Crystal record: Co5Ga (C2/m)

The starting structure is a calculated one from the Alexandria database (agm003299162).

Our DFT code relaxed the cell in r2SCAN, with our DFT code's soft PAW datasets, plane waves to 500 eV, Gaussian smearing of 0.1 eV. That geometry also served for PBEsol+SOC (VASP). A copy was also relaxed with the hybrid HSE06 (our DFT code) and PBEsol (our DFT code).

Computing times, on virtual CPUs of a shared AMD EPYC server
Method | k-points | One run
r2SCAN (our DFT code) | 11×11×7 | 2.7 min on 2 CPUs
r2SCAN (VASP) | 11×11×7 | not given
PBEsol (our DFT code) | 11×11×7 | 2.1 min on 1 CPU
PBEsol+SOC (VASP) | 11×11×7 | not given
v2-sregTM (VASP) | 11×11×7 | not given
r2SCAN (our DFT code, second run) | 11×11×7 | 85 s on 2 CPUs
HSE06 (our DFT code) | 9×9×6 | 2.7 min on 8 CPUs
PBEsol+DMFT (w2dynamics) | 10×10×8 | not given
One run is the wall time to compute the 6-atom cell from scratch, at fixed geometry with those k-points, plus any analysis of its bands, orbitals and charges, which differs between methods. DMFT's k-points and times are for primitive cells, which can have fewer atoms, and one run covers its bands and all the iterations of its loop.

r2SCAN tends to overstate a metal's moments. HSE06 tends to make a metal's bands too wide and its moments too large, so a GGA is often nearer to measurement. The density of states is a broadened average over interpolated bands, and can be 20% or more from the value at the Fermi level itself. Bulk Co5Ga was computed with parallel spins. At its relaxed geometry under PBEsol, the lower of two antiparallel starts ends about 40 meV per magnetic atom higher, and no other order was tried. That test may not hold for r2SCAN, which finds much larger moments.

{"space_group": "C2/m (No. 12)", "abc_angstrom": [7.991, 3.549, 5.051], "angles": [90, 108.76, 90], "sites": [["Co", "2a", 0, 0, 0], ["Co", "4i", 0.3284, 0, 0.1588], ["Co", "4i", 0.6654, 0, 0.3281], ["Ga", "2c", 0, 0, 0.5]]}

Method | Formation energy (eV/atom) | Spin moment per atom (μB) | Volume per atom (Å³) | Density of states within 0.4 eV of E_F (states/eV per atom)
r2SCAN | −0.048 | 1.44 | 11.30 | 0.73
HSE06 | −0.223 | 1.49 | 12.11 | 0.29
PBEsol | −0.071 | 1.15 | 10.78 | 1.17
PBEsol+SOC | n/a | 1.19 | n/a | 1.21

It has no band gap in r2SCAN, and the states at the Fermi level are mainly Co d. It has none in HSE06 either. Dynamical mean-field theory (PBEsol+DMFT in w2dynamics; U = 7.3 eV and J = 0.88 eV on Co d) describes the paramagnet at 600 K. Such results depend on U and J. The paramagnet is a Fermi liquid. It has a mass enhancement of 2.3 and unscreened d moments of up to 0.8 μB.

At 0 K, the machine-learned potential MACE-MPA-0 finds no imaginary vibration in a supercell of 48 atoms.